Relaxed structures: Na9Sn4

Shear strain was applied to Na9Sn4 between [010] and [001]. The strain is the decrease of the right angle between them, in hundredths of a radian. Only the atoms relaxed in the strained cells.

Na9Sn4 (Cmcm), relaxed in PBE (VASP):
{"group": "Cmcm", "cell": {"a": 5.428, "b": 9.415, "c": 29.277}, "sites": [["Na", "4c", 0, 0.1646, 0.25], ["Na", "8f", 0, 0.1651, 0.1343], ["Na", "8f", 0, 0.1664, 0.0189], ["Na", "8f", 0, 0.1676, 0.5923], ["Na", "8f", 0, 0.4982, 0.18], ["Sn", "8f", 0, 0.1687, 0.7014], ["Sn", "8f", 0, 0.4996, 0.0512]]}

Na9Sn4 (Cmcm), +1.5% shear strain between [010] and [001], relaxed in PBE (VASP):
{"group": "C2/m", "cell": {"a": 9.415, "b": 5.427, "c": 29.278, "beta": 90.86}, "sites": [["Na", "4i", 0.0012, 0.5, 0.68], ["Na", "4i", 0.0022, 0.5, 0.8201], ["Na", "4i", 0.1645, 0, 0.1343], ["Na", "4i", 0.1647, 0, 0.2499], ["Na", "4i", 0.166, 0, 0.3656], ["Na", "4i", 0.1664, 0, 0.0189], ["Na", "4i", 0.1664, 0, 0.4811], ["Na", "4i", 0.1674, 0, 0.5923], ["Na", "4i", 0.1676, 0, 0.9077], ["Sn", "4i", 0.0005, 0.5, 0.0512], ["Sn", "4i", 0.0013, 0.5, 0.5512], ["Sn", "4i", 0.1679, 0, 0.7014], ["Sn", "4i", 0.1692, 0, 0.7986]]}

Na9Sn4 (Cmcm), +3% shear strain between [010] and [001], relaxed in PBE (VASP):
{"group": "C2/m", "cell": {"a": 9.416, "b": 5.427, "c": 29.28, "beta": 91.72}, "sites": [["Na", "4i", 0.0004, 0.5, 0.68], ["Na", "4i", 0.003, 0.5, 0.8201], ["Na", "4i", 0.1637, 0, 0.1342], ["Na", "4i", 0.1648, 0, 0.2499], ["Na", "4i", 0.1664, 0, 0.0189], ["Na", "4i", 0.1665, 0, 0.4811], ["Na", "4i", 0.1672, 0, 0.3656], ["Na", "4i", 0.1672, 0, 0.5923], ["Na", "4i", 0.1675, 0, 0.9077], ["Sn", "4i", 0.0013, 0.5, 0.0512], ["Sn", "4i", 0.0021, 0.5, 0.5512], ["Sn", "4i", 0.1669, 0, 0.7014], ["Sn", "4i", 0.1702, 0, 0.7987]]}

Na9Sn4 (Cmcm), +4.5% shear strain between [010] and [001], relaxed in PBE (VASP):
{"group": "C2/m", "cell": {"a": 9.417, "b": 5.427, "c": 29.284, "beta": 92.58}, "sites": [["Na", "4i", 0.0003, 0.5, 0.3195], ["Na", "4i", 0.0037, 0.5, 0.8204], ["Na", "4i", 0.1634, 0, 0.1341], ["Na", "4i", 0.1647, 0, 0.2498], ["Na", "4i", 0.1664, 0, 0.0189], ["Na", "4i", 0.1665, 0, 0.481], ["Na", "4i", 0.1672, 0, 0.5923], ["Na", "4i", 0.1674, 0, 0.9077], ["Na", "4i", 0.168, 0, 0.3655], ["Sn", "4i", 0.0019, 0.5, 0.0512], ["Sn", "4i", 0.003, 0.5, 0.5512], ["Sn", "4i", 0.1661, 0, 0.7014], ["Sn", "4i", 0.171, 0, 0.7987]]}
